Crystal record: CaPdAgSi2 (I-4m2)

The starting structure is a calculated one from the Open Quantum Materials Database.

Our DFT code relaxed the cell in r2SCAN, with our DFT code's soft PAW datasets, plane waves to 500 eV, Gaussian smearing of 0.1 eV. A copy was also relaxed with PBEsol (our DFT code).

Computing times, on virtual CPUs of a shared AMD EPYC server
Method | k-points | One run
r2SCAN (our DFT code) | 10×10×10 | 64 s on 1 CPU
PBEsol (our DFT code) | 10×10×10 | 34 s on 1 CPU
MS2 (VASP) | 10×10×10 | not given
HSE06 (our DFT code) | 8×8×8 | 50 s on 4 CPUs
One run is the wall time to compute the 5-atom cell from scratch, at fixed geometry with those k-points, plus any analysis of its bands, orbitals and charges, which differs between methods.

The plasma energy is the unscreened one, from the bands' slopes on the Fermi surface, which was sampled on a fine grid of its own, and not on the k-mesh. It is not the plasmon's energy, which is shifted by transitions between bands. Among metals that have been measured, Drude fits to optical data mostly come within 10% of such values for simple and noble metals. They are up to about 40% lower for transition metals and their compounds, and lower still for strongly correlated ones. The mean over directions is a root mean square. The resistivity is only the part that phonons cause in a perfect, ordered crystal, by the Boltzmann equation with harmonic phonons and no thermal expansion. In tests, half of 74 compounds measured 1.1 to 2 times r2SCAN's value, or 1.2 to 2.1 times PBEsol's, in part from their defects. A quarter measured more, carbides often several times as much, and a few about a third less than was computed. The mean over directions is the inverse of the mean conductivity, and is near a polycrystal's value.

data_CaPdAgSi2
_symmetry_space_group_name_H-M 'I-4m2'
_symmetry_Int_Tables_number 119
_cell_length_a 4.24
_cell_length_b 4.24
_cell_length_c 10.077
_cell_angle_alpha 90
_cell_angle_beta 90
_cell_angle_gamma 90
loop_
_atom_site_label
_atom_site_fract_x
_atom_site_fract_y
_atom_site_fract_z
Si1 0 0 0.3849
Ca1 0 0 0
Pd1 0 0.5 0.25
Ag1 0.5 0 0.25

Method | Formation energy (eV/atom) | Volume per atom (Å³) | Resistivity from phonons at 300 K (mean over directions), in μΩ cm | Drude plasma energy (mean over directions), in eV
r2SCAN | −0.532 | 18.11 | 15.47 | 5.45
PBEsol | −0.576 | 17.73 | 15.16 | 5.38

It has no band gap in r2SCAN. It has none in HSE06 either.

At 0 K, r2SCAN finds no imaginary vibration in a supercell of 135 atoms.